Relaxed structures: W2STe3

In W2STe3, one S atom in 4 was replaced by Cl, Sb or I. All runs used one cell of 24 atoms, in which the atoms and the lattice relaxed.

Cl substituting for S in W2STe3 (P3m1), 1 in 4, relaxed in rev-vdW-DF2 (VASP):
{"group": "P3m1", "cell": {"a": 6.887, "c": 13.679}, "sites": [["Cl", "1a", 0, 0, 0.1255], ["S", "3d", 0.0021, 0.5011, 0.127], ["Te", "1a", 0, 0, 0.3655], ["Te", "1b", "1/3", "2/3", 0.6196], ["Te", "1b", "1/3", "2/3", 0.8918], ["Te", "3d", 0.0009, 0.5005, 0.3746], ["Te", "3d", 0.3333, 0.1667, 0.6197], ["Te", "3d", 0.3336, 0.1668, 0.8917], ["W", "1a", 0, 0, 0.7556], ["W", "1b", "1/3", "2/3", 0.2344], ["W", "3d", 0.3501, 0.175, 0.2339], ["W", "3d", 0.5, 0.0001, 0.7556]]}

Sb substituting for S in W2STe3 (P3m1), 1 in 4, relaxed in rev-vdW-DF2 (VASP):
{"group": "P3m1", "cell": {"a": 6.946, "c": 13.669}, "sites": [["S", "3d", 0.0002, 0.5001, 0.1305], ["Sb", "1a", 0, 0, 0.1043], ["Te", "1a", 0, 0, 0.3642], ["Te", "1b", "1/3", "2/3", 0.6208], ["Te", "1b", "1/3", "2/3", 0.8924], ["Te", "3d", 0.0028, 0.5014, 0.3748], ["Te", "3d", 0.3329, 0.1664, 0.6211], ["Te", "3d", 0.3339, 0.1669, 0.8911], ["W", "1a", 0, 0, 0.7567], ["W", "1b", "1/3", "2/3", 0.2351], ["W", "3d", 0.0013, 0.5007, 0.7561], ["W", "3d", 0.3474, 0.1737, 0.2352]]}

I substituting for S in W2STe3 (P3m1), 1 in 4, relaxed in rev-vdW-DF2 (VASP):
{"group": "P3m1", "cell": {"a": 6.93, "c": 13.887}, "sites": [["I", "1a", 0, 0, 0.1119], ["S", "3d", 0.0033, 0.5017, 0.1331], ["Te", "1a", 0, 0, 0.3629], ["Te", "1b", "1/3", "2/3", 0.6186], ["Te", "1b", "1/3", "2/3", 0.8875], ["Te", "3d", 0.0038, 0.5019, 0.3786], ["Te", "3d", 0.3329, 0.1665, 0.6198], ["Te", "3d", 0.3354, 0.1677, 0.8857], ["W", "1a", 0, 0, 0.7533], ["W", "1b", "1/3", "2/3", 0.2398], ["W", "3d", 0.0022, 0.5011, 0.7526], ["W", "3d", 0.3603, 0.1802, 0.2389]]}
